Computed properties of Ti3PtN (Pmmm)

Ti3PtN was modelled from V3PtN (Pmmm) by replacing V by Ti.

Method
Our DFT code relaxed the cell in r2SCAN, with our DFT code's soft PAW datasets, plane waves to 500 eV, Gaussian smearing of 0.1 eV. A copy was also relaxed with the hybrid HSE06 (our DFT code), PBEsol (our DFT code) and the machine-learned potential MACE-MPA-0.

Computing times, on virtual CPUs of a shared AMD EPYC server
Method | k-points | One run
r2SCAN (our DFT code) | 14×10×7 | 55 s on 1 CPU
r2SCAN (VASP) | 14×10×7 | not given
PBEsol (our DFT code) | 14×10×7 | 39 s on 1 CPU
MS-PBEl (VASP) | 14×10×7 | not given
r2SCAN+SOC (our DFT code) | 14×10×7 | 1.9 min on 2 CPUs
HSE06 (our DFT code) | 11×8×6 | 68 s on 4 CPUs
MACE-MPA-0 | n/a | under 1 s on 1 CPU
One run is the wall time to compute the 5-atom cell from scratch, at fixed geometry with those k-points, plus any analysis of its bands, orbitals and charges, which differs between methods.

A machine-learned potential finds that this structure, once disturbed, distorts and gains at least 113 meV per atom. HSE06 tends to make a metal's bands too wide and its moments too large, so a GGA is often nearer to measurement. The density of states is a broadened average over interpolated bands, and can be 20% or more from the value at the Fermi level itself.

Structure
data_Ti3PtN
_symmetry_space_group_name_H-M 'Pmmm'
_symmetry_Int_Tables_number 47
_cell_length_a 2.919
_cell_length_b 3.987
_cell_length_c 5.816
_cell_angle_alpha 90
_cell_angle_beta 90
_cell_angle_gamma 90
loop_
_atom_site_label
_atom_site_fract_x
_atom_site_fract_y
_atom_site_fract_z
N1 0 0.5 0
Ti1 0 0 0
Ti2 0.5 0.5 0.2544
Pt1 0 0 0.5

Properties
Property | Method and value
Formation energy (eV/atom) | r2SCAN gives −1.202, HSE06 gives −1.193, PBEsol gives −1.182, MACE-MPA-0 gives −1.138
Volume per atom (Å³) | r2SCAN gives 13.54, HSE06 gives 13.38, PBEsol gives 13.25, MACE-MPA-0 gives 13.81
Density of states at E_F (states/eV per atom) | r2SCAN gives 0.77, HSE06 gives 0.51, PBEsol gives 0.88
Highest phonon at Γ (cm⁻¹) | PBEsol gives 696, MACE-MPA-0 gives 520

It has no band gap in r2SCAN, and the states at the Fermi level are mainly Ti d. It has none in HSE06 either.

Stability
At 0 K, PBEsol finds it unstable against strain.